Relaxed structures: Ti3Al

One point defect at a time was put into Ti3Al: Al vacancy; Ti vacancy; H interstitial. The perfect cell has 24 atoms. Its lattice was held, and the atoms relaxed.

A neutral Al vacancy in Ti3Al (P63/mmc), 24-atom cell, relaxed in PBEsol (Quantum ESPRESSO):
{"group": "R32", "cell": {"a": 9.862, "c": 13.798}, "sites": [["Al", "6c", 0, 0, 0.1663], ["Al", "9d", 0, 0.3343, 0], ["Ti", "9d", 0, 0.8347, 0], ["Ti", "9e", 0, 0.4961, 0.5], ["Ti", "18f", 0.0001, 0.8361, 0.6683], ["Ti", "18f", 0.0017, 0.4977, 0.8331]]}

A neutral Ti vacancy in Ti3Al (P63/mmc), 24-atom cell, relaxed in PBEsol (Quantum ESPRESSO):
23
Lattice="-5.694 0 -4.5993 2.847 4.9311 -4.5993 2.847 -4.9311 -4.5993" pbc="T T T"
Ti -1.444 -0.896 -10.306
Ti 1.425 -0.846 -10.321
Ti -0.014 1.668 -10.342
Al -2.891 -1.667 -8.05
Ti -1.392 0.849 -8.065
Ti -1.398 -3.981 -8.043
Al 2.891 -1.667 -8.047
Ti 1.392 0.849 -8.033
Ti 4.221 0.792 -8.027
Ti -2.827 3.28 -8.021
Al 0 3.348 -8.049
Ti 1.444 -0.896 -5.791
Ti -1.425 -0.846 -5.777
Al -2.831 1.626 -5.791
Ti 0.014 1.668 -5.755
Ti 1.386 4.102 -5.756
Al -0.016 -3.305 -5.707
Ti 2.847 -3.298 -5.749
Ti -4.233 -0.829 -5.742
Al 2.847 1.631 -5.749
Ti -0.02 -1.651 -3.478
Ti 1.473 0.792 -3.472
Ti -1.449 0.95 -3.455

A neutral H interstitial in Ti3Al (P63/mmc), 24-atom cell, relaxed in PBEsol (Quantum ESPRESSO):
{"group": "R-3", "cell": {"a": 9.862, "c": 13.798}, "sites": [["Al", "18f", 0.0002, 0.3338, 0.25], ["H", "3a", 0, 0, 0], ["Ti", "18f", 0.0001, 0.8303, 0.2503], ["Ti", "18f", 0.0005, 0.8282, 0.9167], ["Ti", "18f", 0.0005, 0.1701, 0.4165]]}
